Hexagonal C6N6O3 from first principles

The starting structure is Crystallography Open Database 2006222.

How was it computed?
We optimised the atoms and lattice with plane-wave r2SCAN+D3(BJ) in our DFT code, keeping the symmetry. For comparison we relaxed it with the hybrid HSE06+D3(BJ) (our DFT code) and rVV10 (our DFT code).

Computing times, on virtual CPUs of a shared AMD EPYC server
Method | k-points | One run
r2SCAN+D3(BJ) (our DFT code) | 3×3×4 | 34 s on 1 CPU
r2SCAN+D3(BJ) (VASP) | 3×3×4 | not given
rVV10 (our DFT code) | 3×3×4 | 22 s on 1 CPU
r2SCAN (our DFT code) | 3×3×4 | 24 s on 1 CPU
mTASK (VASP) | 3×3×4 | not given
DD-r2SCANH (our DFT code) | 2×2×2 | 69 s on 1 CPU
HSE06+D3(BJ) (our DFT code) | 2×2×3 | 32 s on 2 CPUs
One run is the wall time to compute the 30-atom cell from scratch, at fixed geometry with those k-points, plus any analysis of its bands, orbitals and charges, which differs between methods. One run of DD-r2SCANH (our DFT code) leaves out the run for its permittivity. Semilocal runs correct the energies, forces and stresses of HSE06+D3(BJ) (our DFT code) for a coarse k-mesh, and a single run's time leaves them out.

The formation energy's elemental references include diamond-cubic C. HSE06+D3(BJ) (our DFT code): In tests on layered crystals, this functional made a layer's own lattice about 1% too small, and put the layers about 3% too close. The HSE06+D3(BJ) k-mesh is coarse, which can put its gap about 0.05 eV off.

Where are the atoms?
{"space_group": "P63/m (No. 176)", "abc_angstrom": [9.104, 9.104, 5.388], "angles": [90, 90, 120], "sites": [["C", "6h", 0.1497, 0.5285, 0.25], ["C", "6h", 0.2911, 0.496, 0.25], ["N", "6h", 0.2513, 0.3358, 0.25], ["N", "6h", 0.2166, 0.1996, 0.25], ["O", "6h", 0.0005, 0.4158, 0.25]]}

What is known of its stability?
At 0 K, r2SCAN+D3(BJ) finds no imaginary vibration at the zone centre. In r2SCAN+D3(BJ) it is unstable against its elements.

What does the calculation predict?
Method | Band gap (eV) | Formation energy (eV/atom) | Volume per atom (Å³) | Bulk modulus (GPa)
r2SCAN+D3(BJ) | 2.62 | 0.044 | 12.89 | n/a
HSE06+D3(BJ) | 3.79 | 0.107 | 13.50 | 9
rVV10 | 2.05 | −0.003 | 12.79 | 14

In r2SCAN+D3(BJ) the gap is nearly direct; the valence edge is mainly O p; the conduction edge is mainly N p. In VASP, r2SCAN+D3(BJ) gives a volume per atom of 12.61 Å³. The hybrid DD-r2SCANH in our DFT code disagrees on the band gap, giving 5.17 eV. Local-orbital LDA in the program CP2K disagrees on the volume per atom, giving 11.78 Å³.